Relaxed structures from a DFT study of As on F's site in AlF3 (R-3c)

They can include metastable forms and reference structures, such as a clean host or a free molecule. Learned potentials proposed many of the starting structures, and made any amorphous part.

A periodic cell (16 Al, 1 As and 47 F atoms, charge -1, net moment 1 μB), relaxed in DD-RSH-CAM:
64
Lattice="-4.884 -8.4593 0 -9.768 0 0 -4.884 -2.8198 -8.323" pbc="T T T"
Al -9.764 -2.837 -8.3
F -13.498 -4.034 -7.685
F -9.447 -9.812 -7.376
F -14.362 -9.871 -7.28
F -15.991 -7.996 -7.293
F -11.102 -8.034 -7.336
F -13.554 -7.525 -7.255
F -8.681 -7.478 -7.317
F -11.805 -5.714 -7.315
F -7.02 -5.647 -7.287
F -8.617 -3.738 -7.282
F -11.095 -3.309 -7.267
F -6.171 -3.331 -7.291
Al -12.239 -4.344 -6.314
Al -14.658 -8.48 -6.217
Al -9.724 -8.419 -6.246
Al -7.272 -4.24 -6.239
F -10.125 -6.963 -5.276
F -13.237 -5.584 -5.278
F -15.74 -9.425 -5.21
F -10.871 -9.277 -5.218
F -13.297 -8.954 -5.182
F -8.412 -5.149 -5.223
F -5.987 -4.825 -5.187
F -10.856 -4.676 -5.196
F -7.507 -2.821 -5.203
As -3.762 -2.824 -5.205
F -8.354 -8.517 -5.125
F -15.006 -7.138 -5.131
Al -12.156 -9.863 -4.167
Al -14.608 -5.683 -4.159
Al -9.774 -5.623 -4.189
Al -7.355 -9.758 -4.091
F -11.905 -8.457 -3.117
F -6.921 -8.389 -3.089
F -13.565 -6.625 -3.088
F -8.67 -6.578 -3.15
F -11.108 -6.107 -3.114
F -6.219 -6.069 -3.07
F -9.478 -4.233 -3.124
F -11.094 -2.335 -3.139
F -6.171 -2.313 -3.115
F -8.617 -1.906 -3.124
F -4.563 -4.291 -3.028
F -3.73 -1.61 -2.719
Al -12.184 -7.05 -2.081
Al -7.316 -7.028 -2.068
Al -9.764 -2.806 -2.105
Al -4.843 -2.796 -2.051
F -10.114 -1.358 -1.167
F -13.286 -7.981 -1.084
F -5.981 -3.793 -1.091
F -8.423 -7.986 -1.048
F -10.839 -7.528 -1.034
F -5.981 -7.489 -0.991
F -12.449 -5.641 -1.042
F -7.656 -5.641 -1.042
F -10.84 -3.753 -1.048
F -8.424 -3.296 -1.034
F -3.519 -3.301 -0.997
F -5.231 -1.465 -0.917
Al -7.316 -4.254 -0.014
Al -12.184 -4.233 -0.002
Al -9.727 -0.028 -0.032

A periodic cell (16 Al, 1 As and 47 F atoms, charge -2), relaxed in DD-RSH-CAM:
64
Lattice="-4.884 -8.4593 0 -9.768 0 0 -4.884 -2.8198 -8.323" pbc="T T T"
Al -9.797 -2.868 -8.294
Al -14.609 -2.843 -8.312
F -13.526 -4.015 -7.607
F -9.444 -9.801 -7.389
F -14.395 -9.883 -7.277
F -16.002 -7.988 -7.313
F -11.084 -8.019 -7.315
F -13.542 -7.56 -7.276
F -8.689 -7.47 -7.344
F -11.84 -5.681 -7.273
F -7.047 -5.635 -7.317
F -6.206 -3.312 -7.283
F -8.646 -3.739 -7.243
F -11.137 -3.291 -7.229
Al -14.672 -8.485 -6.224
Al -9.695 -8.452 -6.23
Al -12.301 -4.317 -6.213
Al -7.284 -4.249 -6.234
F -10.116 -6.979 -5.261
F -13.218 -5.703 -5.303
F -15.761 -9.449 -5.231
F -10.89 -9.276 -5.221
F -13.312 -8.98 -5.18
F -8.407 -5.166 -5.203
F -5.996 -4.86 -5.224
F -10.838 -4.68 -5.183
F -7.518 -2.84 -5.184
F -8.312 -8.474 -5.14
F -15.022 -7.154 -5.149
As -3.822 -2.915 -4.948
Al -14.586 -5.668 -4.162
Al -9.781 -5.635 -4.177
Al -7.274 -1.411 -4.164
Al -7.387 -9.764 -4.085
F -6.281 -6.128 -3.155
F -11.89 -8.472 -3.113
F -6.881 -8.388 -3.097
F -13.578 -6.714 -3.111
F -8.708 -6.599 -3.117
F -11.128 -6.111 -3.111
F -9.477 -4.237 -3.112
F -11.065 -2.294 -3.101
F -6.207 -2.319 -3.095
F -8.617 -1.902 -3.111
F -4.69 -4.535 -2.785
F -3.752 -1.373 -2.663
Al -4.731 -2.808 -2.248
Al -12.2 -7.069 -2.083
Al -7.311 -7.04 -2.068
Al -9.756 -2.801 -2.087
F -13.277 -8.005 -1.062
F -12.468 -5.648 -1.056
F -7.592 -5.612 -1.062
F -3.459 -3.267 -1.084
F -10.1 -1.371 -1.114
F -8.413 -7.942 -0.991
F -10.852 -7.526 -1.031
F -5.964 -7.495 -0.994
F -10.823 -3.775 -1.045
F -5.964 -3.707 -1.041
F -8.425 -3.286 -1.018
F -5.214 -1.461 -0.913
Al -12.201 -4.226 -0.031
Al -7.268 -4.215 -0.008

A periodic cell (16 Al and 48 F atoms), relaxed in DD-RSH-CAM:
64
Lattice="-4.884 -8.4593 0 -9.768 0 0 -4.884 -2.8198 -8.323" pbc="T T T"
Al -17.102 -7.081 -8.314
Al -12.218 -7.079 -8.311
Al -9.78 -2.855 -8.313
Al -14.664 -2.849 -8.314
F -14.398 -9.905 -7.271
F -9.518 -9.915 -7.25
F -16.019 -8.024 -7.275
F -11.136 -8.028 -7.275
F -13.577 -7.555 -7.273
F -8.693 -7.573 -7.288
F -11.943 -5.68 -7.255
F -7.082 -5.683 -7.255
F -13.583 -3.811 -7.281
F -8.7 -3.798 -7.268
F -11.142 -3.328 -7.283
F -6.256 -3.336 -7.291
Al -14.664 -8.491 -6.234
Al -9.775 -8.488 -6.229
Al -12.223 -4.266 -6.236
Al -7.335 -4.261 -6.23
F -15.749 -9.427 -5.19
F -10.863 -9.408 -5.176
F -13.309 -8.963 -5.186
F -8.418 -8.954 -5.185
F -14.933 -7.08 -5.195
F -10.027 -7.066 -5.216
F -13.298 -5.206 -5.179
F -8.418 -5.183 -5.174
F -10.859 -4.709 -5.186
F -5.968 -4.729 -5.199
F -12.499 -2.851 -5.208
F -7.593 -2.839 -5.207
Al -9.779 -5.667 -4.151
Al -12.22 -1.449 -4.154
Al -14.664 -5.674 -4.15
Al -7.335 -1.444 -4.149
F -11.963 -8.502 -3.096
F -7.064 -8.501 -3.103
F -13.584 -6.618 -3.105
F -8.697 -6.621 -3.115
F -11.143 -6.161 -3.133
F -6.259 -6.144 -3.119
F -9.513 -4.276 -3.087
F -4.624 -4.267 -3.106
F -11.132 -2.395 -3.119
F -6.246 -2.385 -3.114
F -8.694 -1.931 -3.126
F -3.806 -1.919 -3.112
Al -12.22 -7.081 -2.07
Al -7.34 -7.081 -2.072
Al -9.776 -2.852 -2.07
Al -4.893 -2.855 -2.07
F -10.043 -1.424 -1.054
F -13.302 -8.003 -1.011
F -8.418 -8.019 -1.023
F -10.859 -7.55 -1.034
F -5.981 -7.537 -1.026
F -12.476 -5.66 -1.046
F -7.608 -5.662 -1.038
F -10.861 -3.771 -1.016
F -5.978 -3.791 -1.026
F -8.42 -3.307 -1.018
F -3.538 -3.319 -1.027
F -5.165 -1.44 -1.037

A periodic cell (16 Al, 1 As and 47 F atoms, charge +4), relaxed in HSE06:
64
Lattice="-4.884 -8.4593 0 -9.768 0 0 -4.884 -2.8198 -8.323" pbc="T T T"
F -14.229 -9.782 -7.27
F -16.13 -8.067 -7.307
F -8.841 -7.424 -7.284
F -11.684 -5.917 -7.286
F -7.023 -5.625 -7.255
F -8.757 -3.755 -7.262
F -6.221 -3.199 -7.283
F -11.265 -2.978 -7.311
F -9.247 -10.026 -7.163
F -13.579 -7.284 -7.189
F -11.283 -8.211 -7.095
F -13.381 -4.104 -6.973
Al -9.668 -8.57 -6.259
Al -14.797 -8.442 -6.28
Al -7.336 -4.202 -6.23
Al -12.192 -7.027 -5.964
As -12.261 -3.317 -5.917
F -13.041 -8.51 -5.256
F -11.004 -4.438 -5.341
F -15.714 -9.562 -5.201
F -8.268 -8.705 -5.162
F -10.52 -6.942 -5.22
F -8.513 -5.208 -5.214
F -5.87 -4.652 -5.246
F -7.653 -2.724 -5.223
F -10.678 -9.454 -5.085
F -15.147 -7.132 -5.126
F -13.094 -5.802 -5.102
Al -4.941 -5.675 -4.089
Al -7.263 -1.417 -4.078
Al -7.26 -9.537 -3.953
Al -9.776 -5.568 -4.043
F -4.358 -4.152 -3.302
F -8.773 -6.707 -3.162
F -11.282 -2.406 -3.189
F -8.823 -1.668 -3.242
F -3.842 -1.655 -3.202
F -11.84 -8.408 -3.096
F -11.248 -5.918 -3.124
F -6.395 -5.783 -3.076
F -9.417 -4.126 -3.128
F -6.295 -2.47 -3.066
F -6.715 -8.239 -3.016
F -13.758 -6.71 -2.961
Al -7.345 -6.868 -2.051
Al -4.802 -2.781 -2.143
Al -9.842 -2.695 -2.127
Al -12.241 -7.018 -2.01
F -5.809 -3.944 -1.153
F -8.253 -8.029 -1.064
F -10.75 -7.366 -1.053
F -7.918 -5.494 -1.057
F -3.426 -3.126 -1.106
F -8.349 -2.911 -1.111
F -10.249 -1.262 -1.123
F -12.626 -5.603 -1.01
F -10.763 -3.758 -1.019
F -5.237 -1.388 -1.035
F -13.227 -8.12 -0.925
F -5.933 -7.083 -0.934
Al -7.322 -4.043 -0.358
Al -9.663 -8.394 -0.082
Al -5.02 -8.32 -0.126
Al -2.472 -4.162 -0.028

A periodic cell (16 Al, 1 As and 47 F atoms, charge +3, net moment 1 μB), relaxed in HSE06:
64
Lattice="-4.884 -8.4593 0 -9.768 0 0 -4.884 -2.8198 -8.323" pbc="T T T"
F -14.237 -9.794 -7.269
F -9.318 -9.84 -7.263
F -16.143 -8.066 -7.299
F -8.836 -7.328 -7.273
F -11.737 -5.879 -7.266
F -6.973 -5.596 -7.271
F -13.699 -3.792 -7.284
F -11.247 -3.05 -7.295
F -6.333 -3.107 -7.285
F -11.323 -8.155 -7.17
F -13.603 -7.293 -7.188
F -8.782 -3.798 -7.237
Al -14.803 -8.455 -6.28
Al -9.677 -8.486 -6.248
Al -7.321 -4.186 -6.226
Al -12.193 -7.026 -5.958
As -12.354 -3.549 -5.977
F -13.042 -8.513 -5.267
F -10.52 -6.991 -5.263
F -5.816 -4.625 -5.253
F -15.667 -9.568 -5.198
F -8.272 -8.715 -5.186
F -8.348 -5.246 -5.154
F -7.68 -2.731 -5.192
F -10.708 -9.459 -5.14
F -15.16 -7.134 -5.135
F -13.107 -5.841 -5.077
F -10.67 -4.367 -5.07
Al -4.957 -5.69 -4.084
Al -7.262 -1.407 -4.084
Al -7.263 -9.651 -4.042
Al -9.73 -5.447 -4.032
F -4.379 -4.187 -3.26
F -8.792 -6.687 -3.155
F -11.237 -2.439 -3.178
F -3.848 -1.721 -3.243
F -8.795 -1.647 -3.204
F -11.809 -8.392 -3.125
F -6.811 -8.317 -3.067
F -11.205 -5.923 -3.103
F -6.405 -5.837 -3.084
F -6.291 -2.468 -3.079
F -13.752 -6.706 -2.974
F -9.26 -4.128 -2.98
Al -7.363 -6.945 -2.059
Al -4.805 -2.791 -2.142
Al -9.809 -2.676 -2.084
Al -12.229 -6.999 -2.018
F -8.314 -8.059 -1.057
F -7.892 -5.536 -1.054
F -5.808 -3.941 -1.137
F -3.417 -3.102 -1.105
F -10.27 -1.264 -1.116
F -13.238 -8.072 -1.002
F -10.773 -7.375 -1.024
F -5.947 -7.197 -0.974
F -12.621 -5.566 -1.022
F -10.751 -3.764 -1.004
F -8.324 -2.908 -1.044
F -5.251 -1.406 -1.046
Al -7.314 -4.091 -0.326
Al -9.712 -8.428 -0.04
Al -4.959 -8.364 -0.048
Al -2.464 -4.141 -0.023

A periodic cell (16 Al, 1 As and 47 F atoms, charge +1, net moment 1 μB), relaxed in HSE06:
64
Lattice="-4.884 -8.4593 0 -9.768 0 0 -4.884 -2.8198 -8.323" pbc="T T T"
Al -14.647 -11.267 -8.313
F -13.564 -4.012 -7.472
F -11.136 -8.158 -7.379
F -14.221 -9.863 -7.295
F -16.048 -8.098 -7.306
F -8.731 -7.439 -7.299
F -11.666 -5.713 -7.326
F -6.953 -5.647 -7.31
F -8.737 -3.848 -7.283
F -6.25 -3.238 -7.279
F -13.588 -7.398 -7.241
F -11.188 -3.16 -7.233
F -9.269 -9.988 -7.098
Al -14.652 -8.479 -6.259
Al -12.147 -4.358 -6.33
Al -7.34 -4.249 -6.252
Al -9.783 -8.364 -6.234
F -15.737 -9.565 -5.266
F -10.219 -6.951 -5.256
F -13.246 -5.419 -5.287
F -10.862 -9.331 -5.205
F -13.287 -8.845 -5.174
F -8.402 -5.253 -5.229
F -5.979 -4.766 -5.198
F -7.639 -2.819 -5.203
As -4.082 -2.82 -5.203
F -8.361 -8.679 -5.116
F -15.102 -7.146 -5.148
F -10.852 -4.532 -5.138
Al -12.224 -9.849 -4.152
Al -14.666 -5.734 -4.169
Al -7.263 -9.738 -4.072
Al -9.768 -5.619 -4.146
F -4.385 -4.111 -3.305
F -8.704 -6.701 -3.163
F -11.188 -2.479 -3.172
F -11.837 -8.453 -3.093
F -6.781 -8.385 -3.077
F -13.615 -6.66 -3.105
F -11.165 -6 -3.099
F -9.338 -4.236 -3.108
F -6.249 -2.401 -3.126
F -8.738 -1.792 -3.122
F -6.253 -5.94 -3.025
F -3.795 -1.627 -2.933
Al -12.193 -7.041 -2.067
Al -9.762 -2.831 -2.091
Al -7.323 -7.015 -2.045
Al -4.89 -2.777 -2.028
F -8.347 -8.114 -1.06
F -10.789 -3.865 -1.061
F -5.916 -3.931 -1.142
F -10.218 -1.389 -1.122
F -13.252 -8.061 -1.032
F -10.789 -7.412 -1.02
F -12.607 -5.638 -1.041
F -7.813 -5.638 -1.04
F -8.347 -3.164 -1.02
F -3.485 -3.216 -1.048
F -5.335 -1.43 -0.961
F -5.917 -7.347 -0.938
Al -9.774 -0.042 -0.053
Al -7.323 -4.262 -0.035
Al -12.193 -4.237 -0.014

A periodic cell (16 Al, 1 As and 47 F atoms, charge +4), relaxed in DD-RSH-CAM:
64
Lattice="-4.884 -8.4593 0 -9.768 0 0 -4.884 -2.8198 -8.323" pbc="T T T"
F -14.326 -9.76 -7.279
F -16.079 -7.949 -7.286
F -8.807 -7.511 -7.292
F -11.745 -5.938 -7.285
F -7.162 -5.617 -7.257
F -8.686 -3.641 -7.259
F -6.165 -3.311 -7.298
F -11.178 -3.073 -7.295
F -9.364 -10.024 -7.157
F -13.557 -7.338 -7.178
F -11.265 -8.17 -7.088
F -13.315 -4.063 -6.917
Al -9.689 -8.571 -6.259
Al -14.788 -8.415 -6.274
Al -7.33 -4.201 -6.228
Al -12.2 -7.042 -5.965
As -12.188 -3.302 -5.941
F -13.029 -8.522 -5.273
F -10.524 -6.913 -5.25
F -11.09 -4.477 -5.332
F -15.745 -9.481 -5.213
F -8.322 -8.767 -5.163
F -8.579 -5.108 -5.212
F -5.926 -4.75 -5.241
F -7.538 -2.726 -5.22
F -10.713 -9.37 -5.071
F -15.085 -7.153 -5.088
F -13.107 -5.848 -5.107
Al -4.931 -5.69 -4.088
Al -7.249 -1.41 -4.078
Al -7.275 -9.542 -3.981
Al -9.786 -5.568 -4.045
F -4.445 -4.159 -3.313
F -8.764 -1.767 -3.255
F -8.729 -6.612 -3.173
F -11.216 -2.306 -3.193
F -3.787 -1.738 -3.208
F -11.936 -8.416 -3.083
F -11.208 -6.01 -3.131
F -6.336 -5.851 -3.055
F -9.547 -4.134 -3.123
F -6.236 -2.373 -3.063
F -6.832 -8.24 -3.035
F -13.71 -6.632 -2.941
Al -7.343 -6.866 -2.061
Al -4.796 -2.783 -2.149
Al -9.838 -2.69 -2.128
Al -12.237 -7.022 -2.003
F -5.862 -3.855 -1.166
F -8.311 -7.937 -1.08
F -10.793 -7.458 -1.052
F -7.826 -5.502 -1.054
F -3.478 -3.237 -1.122
F -8.392 -3.012 -1.126
F -10.13 -1.245 -1.146
F -5.98 -7.182 -0.951
F -12.494 -5.606 -0.999
F -10.822 -3.65 -1.014
F -5.111 -1.386 -1.032
F -13.256 -8.023 -0.89
Al -7.326 -4.051 -0.344
Al -9.648 -8.382 -0.088
Al -5.023 -8.329 -0.12
Al -2.472 -4.159 -0.026

A periodic cell (16 Al, 1 As and 47 F atoms, charge +3, net moment 1 μB), relaxed in DD-RSH-CAM:
64
Lattice="-4.884 -8.4593 0 -9.768 0 0 -4.884 -2.8198 -8.323" pbc="T T T"
F -14.348 -9.785 -7.264
F -9.448 -9.839 -7.265
F -16.089 -7.957 -7.281
F -8.798 -7.42 -7.27
F -11.796 -5.898 -7.262
F -7.1 -5.592 -7.269
F -13.606 -3.677 -7.337
F -11.176 -3.209 -7.28
F -6.264 -3.219 -7.298
F -11.307 -8.117 -7.164
F -13.576 -7.351 -7.176
F -8.715 -3.689 -7.231
Al -14.803 -8.437 -6.269
Al -9.694 -8.494 -6.249
Al -7.311 -4.185 -6.225
Al -12.195 -7.045 -5.96
As -12.327 -3.556 -6
F -13.044 -8.536 -5.286
F -10.52 -6.976 -5.291
F -5.853 -4.722 -5.262
F -15.716 -9.492 -5.203
F -8.327 -8.796 -5.186
F -7.556 -2.725 -5.192
F -10.738 -9.377 -5.12
F -15.101 -7.155 -5.097
F -13.107 -5.896 -5.087
F -8.403 -5.146 -5.15
F -10.724 -4.414 -5.051
Al -4.943 -5.705 -4.084
Al -7.243 -1.399 -4.079
Al -7.27 -9.646 -4.045
Al -9.75 -5.437 -4.034
F -4.477 -4.193 -3.268
F -8.753 -6.6 -3.17
F -11.178 -2.344 -3.183
F -3.786 -1.811 -3.24
F -8.736 -1.737 -3.216
F -11.905 -8.392 -3.118
F -6.925 -8.315 -3.068
F -11.161 -6.001 -3.102
F -6.351 -5.915 -3.079
F -6.23 -2.37 -3.07
F -13.703 -6.611 -2.952
F -9.374 -4.131 -2.969
Al -7.37 -6.932 -2.067
Al -4.8 -2.797 -2.142
Al -9.805 -2.672 -2.086
Al -12.221 -6.993 -2.017
F -8.37 -7.95 -1.055
F -7.803 -5.526 -1.062
F -5.868 -3.85 -1.142
F -3.472 -3.22 -1.112
F -10.155 -1.247 -1.141
F -13.285 -7.959 -0.998
F -10.828 -7.478 -1.014
F -6.001 -7.284 -0.993
F -12.488 -5.573 -1.003
F -10.808 -3.654 -0.996
F -8.368 -2.997 -1.048
F -5.12 -1.404 -1.045
Al -7.32 -4.093 -0.303
Al -4.96 -8.356 -0.062
Al -9.7 -8.423 -0.041
Al -2.461 -4.14 -0.017

A periodic cell (16 Al, 1 As and 47 F atoms, charge +1, net moment 1 μB), relaxed in DD-RSH-CAM:
64
Lattice="-4.884 -8.4593 0 -9.768 0 0 -4.884 -2.8198 -8.323" pbc="T T T"
Al -14.646 -11.274 -8.312
F -13.492 -3.921 -7.501
F -11.075 -8.081 -7.394
F -14.36 -9.857 -7.307
F -15.98 -7.976 -7.294
F -8.664 -7.563 -7.301
F -11.764 -5.726 -7.33
F -7.085 -5.647 -7.295
F -8.655 -3.722 -7.284
F -6.176 -3.352 -7.287
F -13.521 -7.503 -7.223
F -11.126 -3.261 -7.215
F -9.364 -9.993 -7.09
Al -12.16 -4.375 -6.349
Al -14.654 -8.484 -6.25
Al -9.779 -8.369 -6.239
Al -7.327 -4.242 -6.248
F -15.816 -9.473 -5.271
F -10.1 -6.939 -5.281
F -13.309 -5.336 -5.31
F -10.905 -9.244 -5.206
F -13.346 -8.98 -5.182
F -8.462 -5.118 -5.221
F -6.022 -4.853 -5.197
F -7.491 -2.819 -5.203
As -4.082 -2.82 -5.203
F -8.424 -8.761 -5.093
F -14.982 -7.158 -5.124
F -10.931 -4.624 -5.132
Al -12.211 -9.856 -4.156
Al -14.663 -5.729 -4.164
Al -9.771 -5.615 -4.154
Al -7.276 -9.722 -4.054
F -4.48 -4.106 -3.313
F -8.637 -6.596 -3.182
F -11.126 -2.378 -3.19
F -11.969 -8.452 -3.107
F -6.88 -8.372 -3.072
F -13.548 -6.537 -3.103
F -11.096 -6.123 -3.111
F -9.476 -4.243 -3.095
F -6.176 -2.288 -3.118
F -8.655 -1.918 -3.122
F -6.191 -6.018 -3.01
F -3.724 -1.718 -2.904
Al -12.19 -7.044 -2.073
Al -9.762 -2.825 -2.093
Al -7.327 -7.008 -2.046
Al -4.885 -2.784 -2.024
F -5.986 -3.847 -1.155
F -10.101 -1.366 -1.152
F -8.421 -8.017 -1.081
F -10.861 -3.734 -1.057
F -13.324 -7.937 -1.041
F -10.861 -7.543 -1.023
F -12.454 -5.638 -1.041
F -7.718 -5.638 -1.041
F -8.422 -3.261 -1
F -3.556 -3.34 -1.039
F -5.986 -7.431 -0.925
F -5.218 -1.452 -0.931
Al -9.769 -0.035 -0.058
Al -7.327 -4.27 -0.035
Al -12.189 -4.234 -0.008

A periodic cell (16 Al, 1 As and 47 F atoms, charge -1, atomic moments summing to 0.5 μB), relaxed in r2SCAN:
64
Lattice="-4.884 -8.4593 0 -9.768 0 0 -4.884 -2.8198 -8.323" pbc="T T T"
Al -9.764 -2.834 -8.304
F -13.576 -4.147 -7.641
F -9.328 -9.784 -7.395
F -14.224 -9.877 -7.27
F -16.067 -8.124 -7.299
F -11.166 -8.123 -7.329
F -13.629 -7.411 -7.282
F -8.751 -7.339 -7.312
F -11.702 -5.704 -7.308
F -6.874 -5.649 -7.299
F -8.698 -3.876 -7.287
F -11.167 -3.196 -7.283
F -6.248 -3.211 -7.279
Al -12.233 -4.336 -6.293
Al -14.655 -8.472 -6.229
Al -9.723 -8.411 -6.248
Al -7.289 -4.25 -6.24
F -15.659 -9.516 -5.195
F -10.835 -9.368 -5.23
F -13.236 -8.812 -5.181
F -15.116 -7.114 -5.161
F -10.238 -6.987 -5.246
F -13.171 -5.645 -5.243
F -8.353 -5.293 -5.229
F -5.953 -4.734 -5.175
F -10.775 -4.583 -5.211
F -7.663 -2.822 -5.204
As -3.799 -2.818 -5.199
F -8.295 -8.454 -5.148
Al -12.173 -9.855 -4.168
Al -14.608 -5.691 -4.156
Al -9.773 -5.631 -4.178
Al -7.351 -9.766 -4.111
F -11.764 -8.454 -3.109
F -6.816 -8.399 -3.095
F -13.643 -6.76 -3.081
F -8.747 -6.687 -3.121
F -11.188 -5.98 -3.109
F -6.29 -5.979 -3.084
F -9.341 -4.227 -3.139
F -11.167 -2.446 -3.122
F -6.247 -2.435 -3.13
F -8.7 -1.77 -3.124
F -4.444 -4.318 -3.008
F -3.806 -1.498 -2.761
Al -12.188 -7.05 -2.075
Al -7.313 -7.037 -2.064
Al -9.764 -2.81 -2.103
Al -4.84 -2.789 -2.069
F -13.201 -8.112 -1.063
F -10.764 -3.89 -1.055
F -5.901 -3.887 -1.079
F -8.338 -3.198 -1.07
F -10.232 -1.372 -1.137
F -8.341 -8.085 -1.018
F -10.762 -7.397 -1.035
F -5.902 -7.395 -1.002
F -12.602 -5.642 -1.039
F -7.762 -5.641 -1.04
F -3.436 -3.172 -1.015
F -5.352 -1.452 -0.947
Al -12.186 -4.233 -0.007
Al -7.312 -4.244 -0.019
Al -9.724 -0.035 -0.013

A periodic cell (16 Al, 1 As and 47 F atoms, charge +3, atomic moments summing to 0.6 μB), relaxed in r2SCAN:
64
Lattice="-4.884 -8.4593 0 -9.768 0 0 -4.884 -2.8198 -8.323" pbc="T T T"
Al -14.578 -2.854 -8.274
Al -9.809 -2.948 -8.313
F -14.141 -9.965 -7.403
F -8.869 -7.381 -7.419
F -11.294 -8.259 -7.32
F -16.102 -8.189 -7.292
F -13.688 -7.394 -7.253
F -11.691 -5.775 -7.33
F -6.91 -5.708 -7.277
F -6.296 -3.164 -7.327
F -9.26 -9.915 -7.157
F -8.803 -4 -7.2
F -13.626 -3.933 -7.176
F -11.25 -3.185 -7.234
Al -14.619 -8.633 -6.364
Al -12.149 -4.432 -6.358
Al -9.845 -8.419 -6.323
Al -7.263 -4.232 -6.323
F -15.536 -9.749 -5.305
F -8.227 -8.285 -5.326
F -10.282 -6.986 -5.256
F -5.828 -4.646 -5.258
F -10.713 -9.497 -5.166
F -13.236 -8.831 -5.24
F -15.39 -7.125 -5.159
F -13.154 -5.384 -5.214
F -10.768 -4.535 -5.21
F -7.698 -2.912 -5.209
F -8.165 -5.598 -5.145
Al -7.308 -7.099 -4.459
As -12.336 -2.075 -4.473
Al -7.327 -1.453 -4.172
Al -9.913 -5.65 -4.123
Al -14.554 -5.606 -4.146
F -8.707 -6.817 -3.209
F -6.436 -5.96 -3.236
F -8.794 -1.824 -3.162
F -11.832 -8.501 -3.132
F -6.847 -8.24 -3.14
F -13.715 -6.778 -3.133
F -11.26 -6.014 -3.096
F -9.33 -4.31 -3.133
F -4.426 -4.251 -3.129
F -11.259 -2.642 -3.121
F -6.345 -2.542 -3.118
F -3.941 -1.843 -3.119
Al -12.228 -7.135 -2.056
Al -9.714 -2.855 -2.042
Al -4.96 -2.902 -2.027
Al -7.312 -7.176 -1.767
F -10.745 -7.489 -1.072
F -12.643 -5.708 -1.059
F -5.936 -4.076 -1.092
F -3.457 -3.19 -1.08
F -8.316 -8.354 -1.017
F -13.185 -8.191 -0.989
F -7.887 -5.728 -1.031
F -10.764 -3.921 -1.05
F -8.308 -3.2 -1.025
F -5.39 -1.536 -0.967
F -10.166 -1.419 -1.044
F -5.804 -7.334 -0.95
Al -12.231 -4.281 -0.058
Al -7.363 -4.321 -0.022
